NaH3N3C3O3Cl (R3m)

NaH3N3C3O3Cl was derived from LiH3N3C3O3Cl (R3m) by replacing Li by Na.

r2SCAN: meta-GGA DFT (our DFT code), gave the structure
HSE06: hybrid DFT (our DFT code), at the r2SCAN geometry
PBEsol: plane-wave DFT (our DFT code), relaxed for itself

Computing times, on virtual CPUs of a shared AMD EPYC server
Method | k-points | One run
r2SCAN (our DFT code) | 5×5×5 | 34 s on 1 CPU
PBEsol (our DFT code) | 5×5×5 | 20 s on 1 CPU
r2SCAN (our DFT code, second run) | 5×5×5 | 20 s on 1 CPU
OFR2 (VASP) | 5×5×5 | not given
HISS (our DFT code) | 3×3×3 | 37 s on 1 CPU
HSE06 (our DFT code) | 3×3×3 | 33 s on 1 CPU
HSE06+BSE (VASP) | 4×4×4 | not given
One run is the wall time to compute the 14-atom cell from scratch, at fixed geometry with those k-points, plus any analysis of its bands, orbitals and charges, which differs between methods. The time of a method with +BSE in its name includes its semilocal bands and screening, but not the run whose gap it borrows.

The formation energy's elemental references include diamond-cubic C.

{"space_group": "R3m (No. 160, hexagonal axes)", "abc_angstrom": [8.06, 8.06, 10.053], "angles": [90, 90, 120], "sites": [["H", "9b", 0.164, 0.328, 0.2695], ["Na", "3a", 0, 0, 0.0151], ["C", "9b", 0.1005, 0.201, 0.6004], ["N", "9b", 0.1915, 0.0957, 0.6024], ["O", "9b", 0.521, 0.0421, 0.2639], ["Cl", "3a", 0, 0, 0.2771]]}

Na has 1 Cl at 2.63 and 3 O at 2.20 Å; C has 2 N at 1.37 and 1 O at 1.22 Å.

Property | Method and value
Band gap (eV) | r2SCAN gives 5.39, HSE06 gives 6.40, PBEsol gives 4.80
Formation energy (eV/atom) | r2SCAN gives −0.893, PBEsol gives −0.901
Volume per atom (Å³) | r2SCAN gives 13.47, PBEsol gives 13.79
Mean static permittivity | r2SCAN gives 4.1, PBEsol gives 4.3
Bulk modulus (GPa) | PBEsol gives 14
Long-wavelength refractive index | r2SCAN gives 1.51, PBEsol gives 1.53

In r2SCAN the gap is direct; the valence edge is mainly Cl p; the conduction edge is mainly C p and O p. Excitons were added by the Bethe-Salpeter equation (HSE06+BSE, in VASP), on PBEsol bands moved rigidly to the gap of HSE06. In tests, such excitons' binding energies lay up to 35% above those of published calculations. The ions are held still. In a polar crystal their screening weakens the real binding, at times severalfold if it is well under 1 eV. The equation's k-mesh and limited bands can put its refractive index 5% off, or 10% near the absorption edge. HSE06's gap is often 1 to 3 eV too narrow in a wide-gap crystal, and about 1 eV in a thin film, which puts the excitons too low by as much, and an index up to 15% too high. In HSE06+BSE, the lowest direct exciton's binding energy is 3.60 eV, the lowest bright exciton's energy is 4.83 eV and the mean refractive index at 589 nm is 1.71. The binding energy counts from the smallest direct gap, and that exciton is dark or weak.

A sample of this composition has been made, with a cell that fits P63/mmc (Shemchuk et al., 2017).

At 0 K, r2SCAN finds no imaginary vibration at the zone centre, though the machine-learned potential MACE-MPA-0 finds almost no stiffness against one strain.